Relaxed structures: W2SSe3

One point defect at a time was put into W2SSe3: W-on-Se antisite (site 1 of 3); S-on-Se antisite (site 2 of 3); S-on-W antisite (next to 3 S and 3 Se). The perfect cell has 24 atoms. Its lattice was held, and the atoms relaxed.

W2SSe3 (P3m1), relaxed in rev-vdW-DF2 (VASP):
{"group": "P3m1", "cell": {"a": 3.268, "c": 12.917}, "sites": [["S", "1b", "1/3", "2/3", 0.1242], ["Se", "1a", 0, 0, 0.621], ["Se", "1a", 0, 0, 0.8842], ["Se", "1b", "1/3", "2/3", 0.3752], ["W", "1a", 0, 0, 0.2428], ["W", "1b", "1/3", "2/3", 0.7525]]}

A neutral W-on-Se antisite (site 1 of 3) in W2SSe3 (P3m1), 24-atom cell, spin-polarized, relaxed in rev-vdW-DF2 (VASP):
{"group": "P3m1", "cell": {"a": 6.535, "c": 12.917}, "sites": [["S", "1b", "1/3", "2/3", 0.128], ["S", "3d", 0.3347, 0.1673, 0.1278], ["Se", "1a", 0, 0, 0.8863], ["Se", "1b", "1/3", "2/3", 0.3796], ["Se", "3d", 0.0003, 0.5001, 0.8815], ["Se", "3d", 0.0043, 0.5021, 0.6169], ["Se", "3d", 0.33, 0.165, 0.3794], ["W", "1a", 0, 0, 0.2451], ["W", "1a", 0, 0, 0.6064], ["W", "1b", "1/3", "2/3", 0.7507], ["W", "3d", 0.0007, 0.5003, 0.247], ["W", "3d", 0.3199, 0.1599, 0.7487]]}

A neutral S-on-Se antisite (site 2 of 3) in W2SSe3 (P3m1), 24-atom cell, relaxed in rev-vdW-DF2 (VASP):
{"group": "P3m1", "cell": {"a": 6.535, "c": 12.917}, "sites": [["S", "1a", 0, 0, 0.1235], ["S", "1a", 0, 0, 0.3639], ["S", "3d", 0.0005, 0.5002, 0.1261], ["Se", "1c", "2/3", "1/3", 0.6208], ["Se", "1c", "2/3", "1/3", 0.8838], ["Se", "3d", 0.0001, 0.5, 0.3767], ["Se", "3d", 0.1664, 0.3328, 0.6205], ["Se", "3d", 0.1668, 0.3335, 0.8839], ["W", "1a", 0, 0, 0.7524], ["W", "1c", "2/3", "1/3", 0.2443], ["W", "3d", 0.0002, 0.5001, 0.7521], ["W", "3d", 0.165, 0.33, 0.2443]]}

A neutral S-on-W antisite (next to 3 S and 3 Se) in W2SSe3 (P3m1), 24-atom cell, spin-polarized, relaxed in rev-vdW-DF2 (VASP):
{"group": "P3m1", "cell": {"a": 6.535, "c": 12.917}, "sites": [["S", "1a", 0, 0, 0.1792], ["S", "1b", "1/3", "2/3", 0.135], ["S", "3d", 0.3589, 0.1795, 0.1221], ["Se", "1a", 0, 0, 0.6223], ["Se", "1a", 0, 0, 0.8853], ["Se", "1b", "1/3", "2/3", 0.3802], ["Se", "3d", 0.0006, 0.5003, 0.8851], ["Se", "3d", 0.3326, 0.1663, 0.3813], ["Se", "3d", 0.5001, 0.0002, 0.6218], ["W", "1b", "1/3", "2/3", 0.7534], ["W", "3d", 0.3335, 0.1668, 0.7537], ["W", "3d", 0.5027, 0.0054, 0.2509]]}
